Computed properties of AgNi3Cu3Al (R3m)

This crystal was modelled from PtNi3Cu3Al (R3m; itself made from Cu3Al by substitution) by replacing Pt by Ag.

r2SCAN: meta-GGA DFT (our DFT code), gave the structure
HSE06: hybrid DFT (our DFT code), relaxed for itself
MACE-MPA-0: machine-learned potential, relaxed for itself

Computing times, on virtual CPUs of a shared AMD EPYC server
Method | k-points | One run
r2SCAN (our DFT code) | 10×10×10 | 2.6 min on 1 CPU
r2SCAN (VASP) | 10×10×10 | not given
mBEEF (VASP) | 10×10×10 | not given
r2SCAN (our DFT code, second run) | 10×10×10 | 93 s on 1 CPU
HSE06 (our DFT code) | 8×8×8 | 2.2 min on 8 CPUs
MACE-MPA-0 | n/a | under 1 s on 1 CPU
One run is the wall time to compute the 8-atom cell from scratch, at fixed geometry with those k-points, plus any analysis of its bands, orbitals and charges, which differs between methods.

A machine-learned potential finds that this structure, once disturbed, distorts and gains at least 41 meV per atom. The properties listed below are for a state with no moment on Ni. HSE06 tends to make a metal's bands too wide and its moments too large, so a GGA is often nearer to measurement. The density of states is a broadened average over interpolated bands, and can be 20% or more from the value at the Fermi level itself.

Trigonal, R3m (No. 160, hexagonal axes), with a = 4.067 Å, c = 20.106 Å
Al 3a (0, 0, 0.0042)
Ni 3a (0, 0, 0.7498), 3a (0, 0, 0.3712), 3a (0, 0, 0.1193)
Cu 3a (0, 0, 0.2494), 3a (0, 0, 0.8790), 3a (0, 0, 0.6285)
Ag 3a (0, 0, 0.4986)

At 0 K, MACE-MPA-0 finds almost no stiffness against one strain.

Formation energy (eV/atom): r2SCAN gives −0.022, HSE06 gives −0.006, MACE-MPA-0 gives −0.040
Volume per atom (Å³): r2SCAN gives 12.00, HSE06 gives 12.26, MACE-MPA-0 gives 12.51
Density of states at E_F (states/eV per atom): r2SCAN gives 0.53, HSE06 gives 0.34

It has no band gap in r2SCAN, and the states at the Fermi level are mainly Ni d. It has none in HSE06 either.